Relaxed structures: NbSnS4

In NbSnS4, every S atom was replaced by Se or Te. Each began in the structure of NbSnS4, and the atoms and the lattice relaxed within its symmetry.

NbSnSe4 (C2/m), relaxed in r2SCAN+D3(BJ) (VASP):
{"group": "C2/m", "cell": {"a": 13.763, "b": 3.664, "c": 6.726, "beta": 118.95}, "sites": [["Nb", "2d", 0, 0.5, 0.5], ["Se", "4i", 0.1276, 0, 0.7845], ["Se", "4i", 0.1286, 0.5, 0.3176], ["Sn", "2a", 0, 0, 0]]}

NbSnSe4 (C2/m), relaxed in rev-vdW-DF2 (VASP):
{"group": "C2/m", "cell": {"a": 13.544, "b": 3.675, "c": 6.815, "beta": 119.97}, "sites": [["Nb", "2d", 0, 0.5, 0.5], ["Se", "4i", 0.1317, 0, 0.7861], ["Se", "4i", 0.1345, 0.5, 0.33], ["Sn", "2a", 0, 0, 0]]}

NbSnTe4 (C2/m), relaxed in r2SCAN+D3(BJ) (VASP):
{"group": "C2/m", "cell": {"a": 14.455, "b": 3.819, "c": 7.413, "beta": 118.44}, "sites": [["Nb", "2d", 0, 0.5, 0.5], ["Sn", "2a", 0, 0, 0], ["Te", "4i", 0.1319, 0, 0.7848], ["Te", "4i", 0.1351, 0.5, 0.3283]]}

NbSnTe4 (C2/m), relaxed in rev-vdW-DF2 (VASP):
{"group": "C2/m", "cell": {"a": 14.176, "b": 3.815, "c": 7.517, "beta": 118.54}, "sites": [["Nb", "2d", 0, 0.5, 0.5], ["Sn", "2a", 0, 0, 0], ["Te", "4i", 0.1352, 0, 0.7834], ["Te", "4i", 0.1397, 0.5, 0.3359]]}

NbSnSe4 (C2/m), held on the lattice of NbSnS4, relaxed in r2SCAN+D3(BJ) (VASP):
{"group": "C2/m", "cell": {"a": 13.109, "b": 3.533, "c": 6.435, "beta": 118.94}, "sites": [["Nb", "2d", 0, 0.5, 0.5], ["Se", "4i", 0.137, 0, 0.7953], ["Se", "4i", 0.1386, 0.5, 0.3238], ["Sn", "2a", 0, 0, 0]]}

NbSnSe4 (C2/m), held on the lattice of NbSnS4, relaxed in rev-vdW-DF2 (VASP):
{"group": "C2/m", "cell": {"a": 12.99, "b": 3.541, "c": 6.49, "beta": 119.65}, "sites": [["Nb", "2d", 0, 0.5, 0.5], ["Se", "4i", 0.1406, 0, 0.7971], ["Se", "4i", 0.1434, 0.5, 0.3343], ["Sn", "2a", 0, 0, 0]]}
